Computed properties of Ti6W3CoNi2 (Cmmm)

This crystal was modelled from Ti2WCo (P4/mmm) by replacing 66.7% of the Co by Ni in an ordered pattern.

How was it computed?
Structure relaxed by r2SCAN in our DFT code. Also run on that structure: LDA (VASP). Relaxed separately: PBEsol (our DFT code) and the machine-learned potential PET-OMat-S.

Computing times, on virtual CPUs of a shared AMD EPYC server
Method | k-points | One run
r2SCAN (our DFT code) | 7×5×7 | 1.6 min on 1 CPU
PBEsol (our DFT code) | 7×5×7 | 66 s on 1 CPU
LDA (VASP) | 7×5×7 | not given
r2SCAN (our DFT code, second run) | 7×5×7 | 61 s on 1 CPU
PET-OMat-S | n/a | under 1 s on 1 CPU
One run is the wall time to compute the 12-atom cell from scratch, at fixed geometry with those k-points, plus any analysis of its bands, orbitals and charges, which differs between methods.

The properties listed below are for a state with no moment on Co or Ni. The density of states is a broadened average over interpolated bands, and can be 20% or more from the value at the Fermi level itself. A review of the runs doubts the formation energy from r2SCAN (our DFT code) and r2SCAN (our DFT code, second run), as a missing or small moment may come from starting with too little spin, or none.

What does the calculation predict?
Property | r2SCAN | PBEsol | PET-OMat-S | LDA
Formation energy (eV/atom) | −0.168 | −0.214 | −0.203 | n/a
Volume per atom (Å³) | 14.61 | 14.30 | 14.80 | n/a
Bulk modulus (GPa) | 185 | 189 | 167 | n/a
Density of states within 0.4 eV of E_F (states/eV per atom) | 0.86 | 0.90 | n/a | 0.93
Shear modulus (GPa) | 60 | 64 | 53 | n/a
Debye temperature from elasticity (K) | 343 | 351 | 323 | n/a

It has no band gap in r2SCAN, and the states at the Fermi level are mainly Ti d and W d.

What is known of its stability?
At 0 K, PBEsol finds no imaginary vibration at the zone centre. Its r2SCAN energy of mixing from Ti2WCo and Ti2WNi in the P4/mmm structure is +14 meV/atom.

Where are the atoms?
The crystal is orthorhombic, Cmmm (No. 65), with a = 4.379 Å, b = 13.131 Å, c = 6.097 Å. Its sites are Ti 8n (0, 0.3349, 0.257), 4k (0, 0, 0.258); Ni 4j (0, 0.1642, 1/2); Co 2c (0, 1/2, 1/2); W 4i (0, 0.1671, 0), 2b (0, 1/2, 0).